Relaxed structures: ZrTi4Mn

In ZrTi4Mn, a fraction x of the Zr atoms was replaced by Hf. Every composition used one cell of 12 atoms with 2 of these sites, and the atoms and the lattice relaxed.

ZrTi4Mn (P-1), relaxed in r2SCAN:
{"group": "P-1", "cell": {"a": 4.479, "b": 5.312, "c": 5.503, "alpha": 61.6, "beta": 66.02, "gamma": 65.07}, "sites": [["Mn", "1g", 0, 0.5, 0.5], ["Ti", "2i", 0.2846, 0.0707, 0.36], ["Ti", "2i", 0.3575, 0.4916, 0.7936], ["Zr", "1a", 0, 0, 0]]}

ZrTi4Mn (P-1), relaxed in PBEsol:
{"group": "P-1", "cell": {"a": 4.434, "b": 5.253, "c": 5.435, "alpha": 61.67, "beta": 65.93, "gamma": 65.05}, "sites": [["Mn", "1g", 0, 0.5, 0.5], ["Ti", "2i", 0.2862, 0.0691, 0.3586], ["Ti", "2i", 0.3563, 0.4915, 0.7961], ["Zr", "1a", 0, 0, 0]]}

ZrTi4Mn (P-1), relaxed in r2SCAN+rVV10:
{"group": "P-1", "cell": {"a": 4.466, "b": 5.298, "c": 5.486, "alpha": 61.6, "beta": 66.01, "gamma": 65.07}, "sites": [["Mn", "1g", 0, 0.5, 0.5], ["Ti", "2i", 0.285, 0.0702, 0.3598], ["Ti", "2i", 0.3574, 0.4913, 0.7941], ["Zr", "1a", 0, 0, 0]]}

ZrTi4Mn (P-1), relaxed in HSE06:
{"group": "P-1", "cell": {"a": 4.472, "b": 5.319, "c": 5.496, "alpha": 61.37, "beta": 66.02, "gamma": 65.14}, "sites": [["Mn", "1g", 0, 0.5, 0.5], ["Ti", "2i", 0.2836, 0.0705, 0.3622], ["Ti", "2i", 0.3583, 0.4936, 0.7898], ["Zr", "1a", 0, 0, 0]]}

HfZrTi8Mn2 (P-1), relaxed in PBEsol:
{"group": "P-1", "cell": {"a": 5.247, "b": 5.419, "c": 7.043, "alpha": 99.17, "beta": 96.56, "gamma": 97.39}, "sites": [["Hf", "1a", 0, 0, 0], ["Mn", "2i", 0.2507, 0.2479, 0.7504], ["Ti", "2i", 0.0675, 0.7811, 0.5784], ["Ti", "2i", 0.1074, 0.5378, 0.1773], ["Ti", "2i", 0.3903, 0.9642, 0.3226], ["Ti", "2i", 0.4343, 0.7221, 0.9245], ["Zr", "1h", 0.5, 0.5, 0.5]]}

HfZrTi8Mn2 (P-1), relaxed in r2SCAN+rVV10:
{"group": "P-1", "cell": {"a": 5.288, "b": 5.468, "c": 7.095, "alpha": 99.22, "beta": 96.51, "gamma": 97.53}, "sites": [["Hf", "1a", 0, 0, 0], ["Mn", "2i", 0.2503, 0.2477, 0.7506], ["Ti", "2i", 0.0668, 0.7828, 0.5781], ["Ti", "2i", 0.1065, 0.5387, 0.1771], ["Ti", "2i", 0.3913, 0.9632, 0.3226], ["Ti", "2i", 0.4349, 0.7208, 0.9251], ["Zr", "1h", 0.5, 0.5, 0.5]]}

HfZrTi8Mn2 (P-1), relaxed in HSE06:
{"group": "P-1", "cell": {"a": 5.31, "b": 5.484, "c": 7.102, "alpha": 99.09, "beta": 96.49, "gamma": 97.76}, "sites": [["Hf", "1a", 0, 0, 0], ["Mn", "2i", 0.2502, 0.2485, 0.7503], ["Ti", "2i", 0.0674, 0.7852, 0.5757], ["Ti", "2i", 0.1059, 0.5405, 0.1768], ["Ti", "2i", 0.3928, 0.9612, 0.3231], ["Ti", "2i", 0.4337, 0.7177, 0.9266], ["Zr", "1h", 0.5, 0.5, 0.5]]}

HfTi4Mn (P-1), relaxed in r2SCAN:
{"group": "P-1", "cell": {"a": 4.474, "b": 5.292, "c": 5.468, "alpha": 97.44, "beta": 114.12, "gamma": 114.99}, "sites": [["Hf", "1a", 0, 0, 0], ["Mn", "1h", 0.5, 0.5, 0.5], ["Ti", "2i", 0.154, 0.512, 0.7962], ["Ti", "2i", 0.354, 0.0697, 0.6385]]}

HfTi4Mn (P-1), relaxed in PBEsol:
{"group": "P-1", "cell": {"a": 4.428, "b": 5.239, "c": 5.406, "alpha": 97.32, "beta": 114.16, "gamma": 115.0}, "sites": [["Hf", "1a", 0, 0, 0], ["Mn", "1h", 0.5, 0.5, 0.5], ["Ti", "2i", 0.1554, 0.5122, 0.7986], ["Ti", "2i", 0.354, 0.0685, 0.6396]]}

HfTi4Mn (P-1), relaxed in HSE06:
{"group": "P-1", "cell": {"a": 4.472, "b": 5.302, "c": 5.472, "alpha": 61.47, "beta": 65.89, "gamma": 65.06}, "sites": [["Hf", "1a", 0, 0, 0], ["Mn", "1g", 0, 0.5, 0.5], ["Ti", "2i", 0.2834, 0.07, 0.3633], ["Ti", "2i", 0.3585, 0.491, 0.7916]]}
